Relaxed structures: Ti3TaCo4

In Ti3TaCo4, every Ta atom was replaced by Nb or Mo. Each began in the structure of Ti3TaCo4, and the atoms and the lattice relaxed within its symmetry.

Ti3TaCo4 (R-3m), unstable to distortion according to a learned potential, relaxed in BEEF-vdW (VASP):
{"group": "R-3m", "cell": {"a": 4.172, "c": 21.395}, "sites": [["Co", "6c", 0, 0, 0.1141], ["Co", "6c", 0, 0, 0.3719], ["Ta", "3b", 0, 0, 0.5], ["Ti", "3a", 0, 0, 0], ["Ti", "6c", 0, 0, 0.2486]]}

Ti3TaCo4 (R-3m), unstable to distortion according to a learned potential, relaxed in r2SCAN (VASP) (doubtful: the cells may be in different spin or electronic states, so their differences needn't come from the stated change):
{"group": "R-3m", "cell": {"a": 4.11, "c": 21.609}, "sites": [["Co", "6c", 0, 0, 0.1111], ["Co", "6c", 0, 0, 0.3716], ["Ta", "3b", 0, 0, 0.5], ["Ti", "3a", 0, 0, 0], ["Ti", "6c", 0, 0, 0.2488]]}

Ti3NbCo4 (R-3m), spin-polarized, unstable to distortion according to a learned potential, relaxed in BEEF-vdW (VASP):
{"group": "R-3m", "cell": {"a": 4.176, "c": 21.453}, "sites": [["Co", "6c", 0, 0, 0.1136], ["Co", "6c", 0, 0, 0.3719], ["Nb", "3b", 0, 0, 0.5], ["Ti", "3a", 0, 0, 0], ["Ti", "6c", 0, 0, 0.2483]]}

Ti3NbCo4 (R-3m), spin-polarized, unstable to distortion according to a learned potential, relaxed in r2SCAN (VASP) (doubtful):
{"group": "R-3m", "cell": {"a": 4.262, "c": 20.843}, "sites": [["Co", "6c", 0, 0, 0.1237], ["Co", "6c", 0, 0, 0.3737], ["Nb", "3b", 0, 0, 0.5], ["Ti", "3a", 0, 0, 0], ["Ti", "6c", 0, 0, 0.2504]]}

Ti3MoCo4 (R-3m), spin-polarized, relaxed in BEEF-vdW (VASP):
{"group": "R-3m", "cell": {"a": 4.239, "c": 20.725}, "sites": [["Co", "6c", 0, 0, 0.1231], ["Co", "6c", 0, 0, 0.3734], ["Mo", "3b", 0, 0, 0.5], ["Ti", "3a", 0, 0, 0], ["Ti", "6c", 0, 0, 0.2476]]}
